Relaxed structures from a DFT study of interstitial Mg in Y3Al5O12 (Ia-3d)

They can include metastable forms and reference structures, such as a clean host or a free molecule. Learned potentials proposed many of the starting structures, and made any amorphous part.

A periodic cell (Al20MgO48Y12, net moment 2 μB), relaxed in DD-RSH-CAM:
81
Lattice="6.0052 6.0052 -6.0052 6.0052 6.0052 6.0052 6.0052 -6.0052 -6.0052" pbc="T T T"
O 11.765 0.527 -10.162
Al 10.521 0.021 -9.001
Al 8.961 3.024 -8.962
O 13.166 2.477 -8.76
O 9.371 1.222 -8.41
Al 12.003 2.984 -7.518
O 8.375 3.377 -7.176
O 7.789 -0.361 -6.606
O 11.412 1.784 -6.366
O 12.645 4.174 -6.381
O 6.537 -4.155 -6.253
Al 8.989 -1.512 -6.014
Al 11.963 -0.02 -5.956
Y 9.004 1.5 -6.003
Al 9.018 4.514 -5.987
Y 15.011 4.507 -6.003
Al 12.059 5.96 -6.027
O 6.604 1.796 -5.667
O 7.855 5.756 -5.482
O 10.178 -0.375 -5.37
O 13.806 6.347 -5.408
O 8.483 -2.756 -4.853
O 14.417 2.665 -4.799
O 9.61 3.364 -4.787
Y 5.675 -2.667 -4.504
Al 6.018 2.997 -4.526
Y 12.015 3 -4.503
Mg 7.509 7.504 -4.502
O 6.404 -0.539 -4.245
O 12.351 0.6 -4.21
O 11.651 5.408 -4.224
O 8.67 1.209 -3.601
O 15.39 4.837 -3.639
O 9.259 7.16 -3.528
O 4.793 2.452 -3.422
O 7.251 3.547 -3.403
O 13.218 8.41 -3.345
Al 15.036 3.052 -3.053
Y 4.504 0.037 -3.044
Al 7.529 0.009 -3.014
Y 10.512 0.004 -3.006
Al 9.058 2.957 -2.983
Al 10.501 5.998 -3.023
Y 13.514 6.01 -3.007
Y 7.506 5.67 -2.662
O 4.728 -2.397 -2.552
O 10.843 2.369 -2.627
O 13.233 3.603 -2.642
O 2.609 1.243 -2.464
O 8.662 -1.211 -2.45
O 9.462 4.728 -2.398
O 6.425 0.555 -1.788
O 11.637 6.64 -1.833
O 5.551 5.403 -1.722
Y 6.05 2.971 -1.503
Al 12.032 3.012 -1.49
Y 12.016 9.005 -1.504
O 3.608 3.455 -1.281
O 8.458 2.584 -1.215
O 9.562 8.662 -1.212
O 4.281 -0.449 -0.607
O 10.223 0.348 -0.554
O 11.407 4.282 -0.452
O 7.766 6.403 -0.54
Y 3.334 1.504 -0.341
Al 9.003 1.482 0.011
Y 8.968 4.505 0.036
Al 11.992 6.054 -0.049
Al 8.998 7.528 0.007
O 11.458 10.22 0.345
O 5.46 1.762 0.393
O 6.557 4.218 0.42
O 10.224 6.424 0.552
O 9.551 2.609 1.241
Al 6.011 2.991 1.521
O 8.589 4.79 2.447
O 4.793 3.558 2.656
Al 3.03 3.029 3.029
Al 7.488 6.017 2.993
O 6.355 5.453 4.214
Al 5.982 5.979 5.979

A periodic cell (Al20MgO48Y12, charge +1, net moment 1 μB), relaxed in DD-RSH-CAM:
81
Lattice="6.0052 6.0052 -6.0052 6.0052 6.0052 6.0052 6.0052 -6.0052 -6.0052" pbc="T T T"
O 11.631 0.455 -10.181
O 13.214 2.389 -8.669
Mg 10.943 1.109 -8.434
O 9.134 1.351 -8.252
Al 12.135 3.102 -7.494
O 8.32 3.467 -7.171
O 7.79 -0.385 -6.6
O 11.495 1.731 -6.554
O 6.585 -4.17 -6.356
O 12.629 4.26 -6.346
Y 14.905 4.524 -6.058
Al 6.045 -5.919 -6.015
Al 9.032 -1.481 -6.04
Y 8.944 1.518 -6.007
Al 9.027 4.535 -5.986
O 6.653 1.772 -5.693
O 10.251 -0.322 -5.484
O 13.772 6.416 -5.463
O 5.469 4.268 -5.404
O 7.833 5.7 -5.399
O 8.474 -2.607 -4.802
O 14.381 2.62 -4.831
O 9.663 3.354 -4.828
Y 5.984 -2.825 -4.548
Al 6.2 2.899 -4.518
Y 12.003 3.006 -4.501
O 6.426 -0.557 -4.237
O 12.369 0.605 -4.211
O 11.685 5.432 -4.224
O 15.254 4.765 -3.728
Al 4.947 4.853 -3.654
O 8.652 1.233 -3.588
O 9.436 7.252 -3.582
O 4.874 2.855 -3.378
O 7.325 3.593 -3.393
O 13.139 8.465 -3.364
Y 4.498 -0.176 -3.058
Al 9.027 -2.975 -3.036
Al 7.511 0.039 -3.006
Y 10.497 0.015 -2.996
Al 9.084 3.015 -2.985
Al 14.937 2.992 -3.02
Y 7.661 6.001 -3.012
Al 10.582 6.033 -3.012
Y 13.572 6.04 -3.001
Al 14.884 9.033 -2.97
O 13.198 3.566 -2.672
O 4.802 -2.556 -2.567
O 10.821 2.387 -2.648
O 2.694 1.214 -2.474
O 9.456 4.805 -2.461
O 8.604 -1.197 -2.407
O 5.65 5.29 -2
O 6.344 0.637 -1.834
O 11.679 6.647 -1.797
Y 6.12 2.968 -1.461
Al 12.012 3.011 -1.519
Y 11.997 9.036 -1.521
O 3.553 3.375 -1.252
O 8.48 2.657 -1.196
O 9.601 8.688 -1.215
O 4.238 -0.364 -0.585
O 10.225 0.335 -0.566
O 7.821 6.344 -0.604
O 11.424 4.257 -0.447
Al 5.988 0.049 0.015
Y 3.036 1.538 -0.024
Al 9.03 1.502 0.021
Al 12.024 6.008 -0.046
Al 9.017 7.516 -0.023
Y 9.123 4.507 0.1
Al 6.067 5.973 0.051
O 5.393 1.826 0.362
O 6.572 4.223 0.357
O 10.267 6.465 0.604
O 9.585 2.576 1.28
Al 5.957 3.044 1.5
O 8.567 4.773 2.441
O 4.783 3.67 2.649
Al 7.5 6.032 3.02
O 6.356 5.461 4.246
